Relaxed structures: CoNiZnO4

Hydrostatic pressure was applied to CoNiZnO4. The atoms and the lattice relaxed at each pressure.

CoNiZnO4 (Imma), spin-polarized, relaxed in r2SCAN (VASP):
{"group": "Imma", "cell": {"a": 5.682, "b": 5.7, "c": 8.297}, "sites": [["Co", "4b", 0, 0, 0.5], ["Ni", "4d", 0.25, 0.25, 0.75], ["O", "8h", 0, 0.0261, 0.7275], ["O", "8i", 0.2228, 0.25, 0.5047], ["Zn", "4e", 0, 0.25, 0.1317]]}

CoNiZnO4 (Imma), at 2.5 GPa, spin-polarized, relaxed in PBEsol (VASP):
{"group": "Imma", "cell": {"a": 5.641, "b": 5.67, "c": 8.227}, "sites": [["Co", "4b", 0, 0, 0.5], ["Ni", "4d", 0.25, 0.25, 0.75], ["O", "8h", 0, 0.0257, 0.7271], ["O", "8i", 0.2215, 0.25, 0.5061], ["Zn", "4e", 0, 0.25, 0.1322]]}

CoNiZnO4 (Imma), at 5 GPa, spin-polarized, relaxed in PBEsol (VASP):
{"group": "Imma", "cell": {"a": 5.62, "b": 5.65, "c": 8.197}, "sites": [["Co", "4b", 0, 0, 0.5], ["Ni", "4d", 0.25, 0.25, 0.75], ["O", "8h", 0, 0.0253, 0.7274], ["O", "8i", 0.222, 0.25, 0.5063], ["Zn", "4e", 0, 0.25, 0.132]]}

CoNiZnO4 (Imma), at 10 GPa, spin-polarized, relaxed in PBEsol (VASP):
{"group": "Imma", "cell": {"a": 5.58, "b": 5.611, "c": 8.143}, "sites": [["Co", "4b", 0, 0, 0.5], ["Ni", "4d", 0.25, 0.25, 0.75], ["O", "8h", 0, 0.0244, 0.7278], ["O", "8i", 0.2228, 0.25, 0.5067], ["Zn", "4e", 0, 0.25, 0.1317]]}

CoNiZnO4 (Imma), at 10 GPa, spin-polarized, relaxed in r2SCAN (VASP):
{"group": "Imma", "cell": {"a": 5.598, "b": 5.62, "c": 8.186}, "sites": [["Co", "4b", 0, 0, 0.5], ["Ni", "4d", 0.25, 0.25, 0.75], ["O", "8h", 0, 0.0246, 0.7282], ["O", "8i", 0.2245, 0.25, 0.5054], ["Zn", "4e", 0, 0.25, 0.1315]]}
